Computed properties of Ta3Ir4Cu (Pmmm)

This crystal was modelled from Ta3Ru4Cu (Pmmm) by replacing Ru by Ir.

How was it computed?
We optimised the atoms and lattice with plane-wave r2SCAN, keeping the symmetry. For comparison we relaxed it with the hybrid HSE06 and PBEsol.

Computing times, on virtual CPUs of a shared AMD EPYC server
Method | k-points | One run
r2SCAN | 11×9×4 | 78 s on 1 CPU
PBEsol | 11×9×4 | 53 s on 1 CPU
r2SCAN+SOC | 11×9×4 | 2 min on 2 CPUs
HSE06 | 9×7×3 | 53 s on 4 CPUs
HISS | 9×7×3 | 54 s on 4 CPUs
One run is the wall time to compute the 8-atom cell from scratch, at fixed geometry with those k-points, plus any analysis of its bands, orbitals and charges, which differs between methods.

The cell's proportions changed by 22% as it relaxed. HSE06 tends to make a metal's bands too wide and its moments too large, so a GGA is often nearer to measurement. The density of states is a broadened average over interpolated bands, and can be 20% or more from the value at the Fermi level itself.

Where are the atoms?
The crystal is orthorhombic (Pmmm). Its primitive cell in POSCAR format:
Ta3Ir4Cu
1.0
0 3.7339 0
0 0 4.0256
8.0716 0 0
Cu Ir Ta
1 4 3
Direct
0 0 0.5
0.5 0.5 0
0.5 0.5 0.5
0.5 0 0.2552
0.5 0 0.7448
0 0 0
0 0.5 0.2587
0 0.5 0.7413

What does the calculation predict?
Formation energy (eV/atom): r2SCAN gives −0.496, HSE06 gives −0.557, PBEsol gives −0.442
Volume per atom (Å³): r2SCAN gives 15.17, HSE06 gives 15.10, PBEsol gives 14.97
Bulk modulus (GPa): HSE06 gives 290, PBEsol gives 291
Density of states at E_F (states/eV per atom): r2SCAN gives 0.75, HSE06 gives 0.51, PBEsol gives 0.78
Shear modulus (GPa): HSE06 gives 100, PBEsol gives 105
Debye temperature from elasticity (K): HSE06 gives 311, PBEsol gives 319

It has no band gap in r2SCAN, and the states at the Fermi level are mainly Ta d and Ir d. It has none in HSE06 or HISS either.

What is known of its stability?
At 0 K, r2SCAN finds no imaginary vibration at the zone centre, though the machine-learned potential PET-MAD-S 1.6 finds it unstable, with imaginary vibration in a supercell of 32 atoms (down to 42i cm⁻¹).